Relaxed structures: Cd4ZnTe5

In Cd4ZnTe5, every Te atom was replaced by S or Se. Each began in the structure of Cd4ZnTe5, and the atoms and the lattice relaxed within its symmetry.

Cd4ZnTe5 (I-4m2), relaxed in PBEsol (our DFT code):
{"group": "I-4m2", "cell": {"a": 4.528, "c": 32.053}, "sites": [["Cd", "4e", 0, 0, 0.1985], ["Cd", "4e", 0, 0, 0.4044], ["Te", "2d", 0, 0.5, 0.75], ["Te", "4f", 0, 0.5, 0.1471], ["Te", "4f", 0, 0.5, 0.5439], ["Zn", "2a", 0, 0, 0]]}

Cd4ZnTe5 (I-4m2), relaxed in LDA (VASP):
{"group": "I-4m2", "cell": {"a": 4.482, "c": 31.712}, "sites": [["Cd", "4e", 0, 0, 0.1985], ["Cd", "4e", 0, 0, 0.4044], ["Te", "2d", 0, 0.5, 0.75], ["Te", "4f", 0, 0.5, 0.1471], ["Te", "4f", 0, 0.5, 0.5439], ["Zn", "2a", 0, 0, 0]]}

Cd4ZnTe5 (I-4m2), relaxed in revTPSS (VASP):
{"group": "I-4m2", "cell": {"a": 4.559, "c": 32.33}, "sites": [["Cd", "4e", 0, 0, 0.1985], ["Cd", "4e", 0, 0, 0.4046], ["Te", "2d", 0, 0.5, 0.75], ["Te", "4f", 0, 0.5, 0.1469], ["Te", "4f", 0, 0.5, 0.5437], ["Zn", "2a", 0, 0, 0]]}

Cd4ZnTe5 (I-4m2), relaxed in rev-vdW-DF2 (CP2K):
{"group": "I-4m2", "cell": {"a": 4.611, "c": 32.643}, "sites": [["Cd", "4e", 0, 0, 0.1985], ["Cd", "4e", 0, 0, 0.4044], ["Te", "2d", 0, 0.5, 0.75], ["Te", "4f", 0, 0.5, 0.147], ["Te", "4f", 0, 0.5, 0.5439], ["Zn", "2a", 0, 0, 0]]}

Cd4ZnS5 (I-4m2), relaxed in revTPSS (VASP):
{"group": "I-4m2", "cell": {"a": 4.081, "c": 29.21}, "sites": [["Cd", "4e", 0, 0, 0.198], ["Cd", "4e", 0, 0, 0.4061], ["S", "2d", 0, 0.5, 0.75], ["S", "4f", 0, 0.5, 0.1459], ["S", "4f", 0, 0.5, 0.5418], ["Zn", "2a", 0, 0, 0]]}

Cd4ZnS5 (I-4m2), relaxed in rev-vdW-DF2 (CP2K):
{"group": "I-4m2", "cell": {"a": 4.096, "c": 29.261}, "sites": [["Cd", "4e", 0, 0, 0.198], ["Cd", "4e", 0, 0, 0.4058], ["S", "2d", 0, 0.5, 0.75], ["S", "4f", 0, 0.5, 0.1461], ["S", "4f", 0, 0.5, 0.5421], ["Zn", "2a", 0, 0, 0]]}

Cd4ZnSe5 (I-4m2), relaxed in PBEsol (our DFT code):
{"group": "I-4m2", "cell": {"a": 4.226, "c": 30.117}, "sites": [["Cd", "4e", 0, 0, 0.1983], ["Cd", "4e", 0, 0, 0.4051], ["Se", "2d", 0, 0.5, 0.75], ["Se", "4f", 0, 0.5, 0.1466], ["Se", "4f", 0, 0.5, 0.5429], ["Zn", "2a", 0, 0, 0]]}

Cd4ZnSe5 (I-4m2), relaxed in LDA (VASP):
{"group": "I-4m2", "cell": {"a": 4.185, "c": 29.829}, "sites": [["Cd", "4e", 0, 0, 0.1982], ["Cd", "4e", 0, 0, 0.4052], ["Se", "2d", 0, 0.5, 0.75], ["Se", "4f", 0, 0.5, 0.1465], ["Se", "4f", 0, 0.5, 0.5428], ["Zn", "2a", 0, 0, 0]]}

Cd4ZnSe5 (I-4m2), relaxed in revTPSS (VASP):
{"group": "I-4m2", "cell": {"a": 4.262, "c": 30.421}, "sites": [["Cd", "4e", 0, 0, 0.1982], ["Cd", "4e", 0, 0, 0.4055], ["Se", "2d", 0, 0.5, 0.75], ["Se", "4f", 0, 0.5, 0.1463], ["Se", "4f", 0, 0.5, 0.5425], ["Zn", "2a", 0, 0, 0]]}

Cd4ZnSe5 (I-4m2), relaxed in rev-vdW-DF2 (CP2K):
{"group": "I-4m2", "cell": {"a": 4.294, "c": 30.596}, "sites": [["Cd", "4e", 0, 0, 0.1982], ["Cd", "4e", 0, 0, 0.4052], ["Se", "2d", 0, 0.5, 0.75], ["Se", "4f", 0, 0.5, 0.1465], ["Se", "4f", 0, 0.5, 0.5429], ["Zn", "2a", 0, 0, 0]]}
